Computed properties of CaMgInZn3 (I4/mmm)

CaMgInZn3 was built from CaMg2Au3 (P4/mmm) by replacing Au by Ag, then replacing Ag by Zn, then replacing 50% of the Mg by In in an ordered pattern.

The geometry is from r2SCAN (our DFT code, 500 eV cutoff) under symmetry constraints. Values from the hybrid HSE06 (our DFT code) and the machine-learned potential PET-OMAD-S follow a separate relaxation.

Computing times, on virtual CPUs of a shared AMD EPYC server
Method | k-points | One run
r2SCAN (our DFT code) | 7×7×7 | 82 s on 1 CPU
r2SCAN+SOC (our DFT code) | 7×7×7 | 90 s on 2 CPUs
rMS-RPBEl (VASP) | 7×7×7 | not given
HSE06 (our DFT code) | 7×7×7 | 38 s on 16 CPUs
PET-OMAD-S | n/a | under 1 s on 1 CPU
One run is the wall time to compute the 12-atom cell from scratch, at fixed geometry with those k-points, plus any analysis of its bands, orbitals and charges, which differs between methods.

A machine-learned potential finds that this structure, once disturbed, distorts and gains at least 9 meV per atom. HSE06 tends to make a metal's bands too wide and its moments too large, so a GGA is often nearer to measurement. The density of states is a broadened average over interpolated bands, and can be 20% or more from the value at the Fermi level itself.

The crystal is tetragonal (I4/mmm). Its primitive cell in fractional coordinates:
a, b, c = 4.876, 4.876, 10.728 Å; α, β, γ = 103.14°, 103.14°, 90°
In 0.1739 0.1739 0.3477
In 0.8261 0.8261 0.6523
Mg 0.6714 0.6714 0.3428
Mg 0.3286 0.3286 0.6572
Ca 0 0 0
Ca 0.5 0.5 0
Zn 0.25 0.75 0.5
Zn 0.75 0.25 0.5
Zn 0.0988 0.5988 0.1976
Zn 0.5988 0.0988 0.1976
Zn 0.4012 0.9012 0.8024
Zn 0.9012 0.4012 0.8024

Property | Method and value
Formation energy (eV/atom) | r2SCAN gives −0.112, HSE06 gives −0.102, PET-OMAD-S gives −0.112
Volume per atom (Å³) | r2SCAN gives 20.13, HSE06 gives 21.01, PET-OMAD-S gives 19.76
Density of states within 0.4 eV of E_F (states/eV per atom) | r2SCAN gives 0.28, HSE06 gives 0.27

It has no band gap in r2SCAN. It has none in HSE06 either. With 9×9×9 k-points in place of 7×7×7, r2SCAN gives a density of states within 0.4 eV of E_F of 0.31 states/eV per atom.

At 0 K, r2SCAN finds it unstable, with imaginary vibration at the zone centre (down to 47i cm⁻¹).